Crystal record: Ca2YSbO6 (Fm-3m)

This crystal was derived from Ba2YSbO6 (Fm-3m) by replacing Ba by Ca.

The geometry is from HSE06 (VASP, 520 eV cutoff) under symmetry constraints. Values from r2SCAN (VASP) and the machine-learned potential MACE-MPA-0 follow a separate relaxation.

Computing times, on virtual CPUs of a shared Intel Xeon server
Method | k-points | One run
HSE06 (VASP) | 3×3×3 | 6.6 min on 6 CPUs
r2SCAN (VASP) | 5×5×5 | 2.2 min on 1 CPU
mBJ (VASP) | 5×5×5 | 2.5 min on 1 CPU
SCAN+rVV10 (VASP) | 5×5×5 | 2.6 min on 1 CPU
DD-RSH-CAM (VASP) | 3×3×3 | 5.7 min on 4 CPUs
G0W0@r2SCAN (VASP) | 4×4×4 | 16 min on 16 CPUs
evGW0@r2SCAN (VASP) | 2×2×2 | 5.2 min on 4 CPUs
G0W0+BSE (VASP) | 5×5×5 | 13 min on 16 CPUs
MACE-MPA-0 | n/a | under 1 s on 1 CPU
One run is the wall time to compute the 10-atom cell from scratch, at fixed geometry with those k-points, plus any analysis of its bands, orbitals and charges, which differs between methods. One run of DD-RSH-CAM (VASP) leaves out the run for its permittivity. Semilocal runs correct the energies, forces and stresses of HSE06 (VASP) for a coarse k-mesh, and a single run's time leaves them out. The time of a method with +BSE in its name includes its semilocal bands and screening, but not the run whose gap it borrows.

A machine-learned potential finds that this structure, once disturbed, distorts and gains at least 186 meV per atom. Spin-orbit coupling is left out of the properties listed below, though the crystal holds Sb. Optical values are for the mean permittivity over polarisations, from direct transitions, broadened by 0.1 eV or more, and lack excitons, local fields and phonons. They have a k-mesh of their own (10×10×10), which can leave them a few per cent off. For HSE06 they come from its own bands, often on a coarser mesh. The onset of absorption is not the band gap. In tests on known crystals, it was typically 23% too low in PBEsol and 8% too low in r2SCAN, but 9% too high with the hybrid HSE06. The HSE06 k-mesh is coarse, which can put its gap about 0.05 eV off.

The crystal is cubic (Fm-3m). Its primitive cell in fractional coordinates:
a, b, c = 5.814, 5.814, 5.814 Å; α, β, γ = 60°, 60°, 60°
O 0.7375 0.2625 0.2625
O 0.2625 0.7375 0.7375
O 0.2625 0.7375 0.2625
O 0.7375 0.2625 0.7375
O 0.2625 0.2625 0.7375
O 0.7375 0.7375 0.2625
Y 0 0 0
Sb 0.5 0.5 0.5
Ca 0.25 0.25 0.25
Ca 0.75 0.75 0.75

At 0 K, PBEsol in the program VASP finds it unstable, with imaginary vibration at the zone centre (down to 229i cm⁻¹).

Method | Band gap (eV) | Formation energy (eV/atom) | Volume per atom (Å³) | Onset of strong absorption (10 per μm), in eV
HSE06 | 5.03 | −2.633 | 13.90 | 6.71
r2SCAN | 4.19 | −2.816 | 13.95 | 5.55
MACE-MPA-0 | n/a | −2.664 | 14.39 | n/a

In HSE06 the gap is direct; the valence edge is mainly O p; the conduction edge is mainly O s and Ca s. The self-consistent evGW0@r2SCAN in the program VASP gives a band gap of 5.33 eV. The hybrid DD-RSH-CAM in the program VASP disagrees on the band gap, giving 6.29 eV. Excitons were added by the Bethe-Salpeter equation (G0W0+BSE, in VASP), on r2SCAN bands moved rigidly to the gap of G0W0@r2SCAN. The equation's k-mesh and limited bands can put its refractive index 5% off, or 10% near the absorption edge. Too narrow a borrowed gap puts the excitons too low by as much, and an index too high. In G0W0+BSE, the mean refractive index at 589 nm is 1.96.